Relaxed structures: Ta2Ru3Al

Films of Ta2Ru3Al were cut with (110) or (101) faces. Each has the bulk's composition, and bare surfaces. Indices refer to the conventional cell of the ordered crystal (P4/mmm). On the cubic axes of the simpler crystal in which Al and Ta aren't told apart, (110) is of the type {110} and (101) is of the type {310}. The in-plane lattice was held at the bulk's, and all atoms relaxed.

Ta2Ru3Al (P4/mmm), relaxed in PBEsol:
{"group": "P4/mmm", "cell": {"a": 3.102, "c": 9.185}, "sites": [["Al", "1b", 0, 0, 0.5], ["Ru", "1c", 0.5, 0.5, 0], ["Ru", "2h", 0.5, 0.5, 0.3392], ["Ta", "2g", 0, 0, 0.1729]]}

Ta2Ru3Al (P4/mmm), relaxed in r2SCAN+rVV10:
{"group": "P4/mmm", "cell": {"a": 3.105, "c": 9.211}, "sites": [["Al", "1b", 0, 0, 0.5], ["Ru", "1c", 0.5, 0.5, 0], ["Ru", "2h", 0.5, 0.5, 0.3393], ["Ta", "2g", 0, 0, 0.1733]]}

The (110) surface of Ta2Ru3Al (P4/mmm), 8.8 Å film, relaxed in r2SCAN:
24
Lattice="9.233 0 0 0 4.4028 0 0 0 19.5808" pbc="T T F"
Ta 1.65 2.201 6.415
Al 4.616 2.201 6.369
Ta 7.583 2.201 6.415
Ru 0 0 6.634
Ru 3.131 0 6.645
Ru 6.102 0 6.645
Ta 1.619 0 8.64
Ta 7.614 0 8.64
Al 4.616 0 8.721
Ru 0 2.201 8.651
Ru 3.085 2.201 8.69
Ru 6.148 2.201 8.69
Ru 0 0 10.93
Ru 3.085 0 10.891
Ru 6.148 0 10.891
Ta 1.619 2.201 10.941
Al 4.616 2.201 10.86
Ta 7.614 2.201 10.941
Ru 0 2.201 12.947
Ru 3.131 2.201 12.936
Ru 6.102 2.201 12.936
Ta 1.65 0 13.166
Al 4.616 0 13.212
Ta 7.583 0 13.166

The (110) surface of Ta2Ru3Al (P4/mmm), 8.8 Å film, relaxed in PBEsol:
24
Lattice="9.1847 0 0 0 4.3876 0 0 0 19.5808" pbc="T T F"
Ta 1.638 2.194 6.434
Al 4.592 2.194 6.361
Ta 7.547 2.194 6.434
Ru 0 0 6.646
Ru 3.115 0 6.654
Ru 6.069 0 6.654
Ta 1.609 0 8.648
Ta 7.576 0 8.648
Al 4.592 0 8.725
Ru 0 2.194 8.653
Ru 3.072 2.194 8.689
Ru 6.113 2.194 8.689
Ru 0 0 10.928
Ru 3.072 0 10.891
Ru 6.113 0 10.891
Ta 1.609 2.194 10.933
Al 4.592 2.194 10.855
Ta 7.576 2.194 10.933
Ru 0 2.194 12.934
Ru 3.115 2.194 12.927
Ru 6.069 2.194 12.927
Ta 1.638 0 13.147
Ta 7.547 0 13.147
Al 4.592 0 13.22

The (110) surface of Ta2Ru3Al (P4/mmm), 8.8 Å film, relaxed in r2SCAN+rVV10:
24
Lattice="9.2105 0 0 0 4.3915 0 0 0 19.5808" pbc="T T F"
Ta 1.644 2.196 6.418
Al 4.605 2.196 6.366
Ta 7.566 2.196 6.418
Ru 0 0 6.64
Ru 3.125 0 6.65
Ru 6.086 0 6.65
Ta 1.614 0 8.644
Ta 7.596 0 8.644
Al 4.605 0 8.725
Ru 0 2.196 8.655
Ru 3.079 2.196 8.692
Ru 6.131 2.196 8.692
Ru 0 0 10.926
Ru 3.079 0 10.889
Ru 6.131 0 10.889
Ta 1.614 2.196 10.937
Al 4.605 2.196 10.856
Ta 7.596 2.196 10.937
Ru 0 2.196 12.941
Ru 3.125 2.196 12.931
Ru 6.086 2.196 12.931
Ta 1.644 0 13.163
Al 4.605 0 13.215
Ta 7.566 0 13.163

The (101) surface of Ta2Ru3Al (P4/mmm), 11.8 Å film, relaxed in r2SCAN:
24
Lattice="9.7437 0 0 0 3.1132 0 0 0 23.8116" pbc="T T F"
Ta 1.441 0 6.55
Ru 6.211 1.557 6.688
Al 4.355 0 7.484
Ru 9.489 1.557 7.546
Ta 7.255 0 8.237
Ru 2.477 1.557 8.478
Ta 0.533 0 9.497
Ru 5.305 1.557 9.457
Al 3.385 0 10.424
Ru 8.261 1.557 10.434
Ta 6.238 0 11.327
Ru 1.455 1.557 11.455
Ru 4.299 1.557 12.357
Ta 9.26 0 12.484
Al 2.369 0 13.387
Ru 7.237 1.557 13.378
Ta 5.221 0 14.315
Ru 0.449 1.557 14.354
Ru 3.277 1.557 15.333
Ta 8.243 0 15.574
Al 1.399 0 16.328
Ru 6.009 1.557 16.265
Ru 9.287 1.557 17.123
Ta 4.313 0 17.262

The (101) surface of Ta2Ru3Al (P4/mmm), 11.8 Å film, relaxed in PBEsol:
24
Lattice="9.6946 0 0 0 3.1025 0 0 0 23.8116" pbc="T T F"
Ta 1.445 0 6.595
Ru 6.233 1.551 6.715
Al 4.353 0 7.467
Ru 9.423 1.551 7.543
Ta 7.226 0 8.293
Ru 2.473 1.551 8.487
Ta 0.522 0 9.507
Ru 5.271 1.551 9.462
Al 3.369 0 10.43
Ru 8.214 1.551 10.431
Ta 6.208 0 11.342
Ru 1.455 1.551 11.455
Ru 4.27 1.551 12.357
Ta 9.212 0 12.47
Al 2.356 0 13.382
Ru 7.206 1.551 13.381
Ta 5.203 0 14.305
Ru 0.454 1.551 14.349
Ru 3.252 1.551 15.325
Ta 8.193 0 15.518
Al 1.372 0 16.345
Ru 5.997 1.551 16.269
Ru 9.187 1.551 17.096
Ta 4.28 0 17.216

The (101) surface of Ta2Ru3Al (P4/mmm), 11.8 Å film, relaxed in r2SCAN+rVV10:
24
Lattice="9.7198 0 0 0 3.1053 0 0 0 23.8116" pbc="T T F"
Ta 1.44 0 6.558
Ru 6.206 1.553 6.696
Al 4.346 0 7.482
Ru 9.46 1.553 7.555
Ta 7.239 0 8.253
Ru 2.471 1.553 8.486
Ta 0.532 0 9.502
Ru 5.29 1.553 9.46
Al 3.376 0 10.427
Ru 8.24 1.553 10.437
Ta 6.222 0 11.33
Ru 1.453 1.553 11.456
Ru 4.287 1.553 12.355
Ta 9.238 0 12.482
Al 2.364 0 13.384
Ru 7.22 1.553 13.375
Ta 5.208 0 14.31
Ru 0.45 1.553 14.351
Ru 3.269 1.553 15.325
Ta 8.22 0 15.559
Al 1.394 0 16.33
Ru 6 1.553 16.256
Ru 9.254 1.553 17.116
Ta 4.3 0 17.254
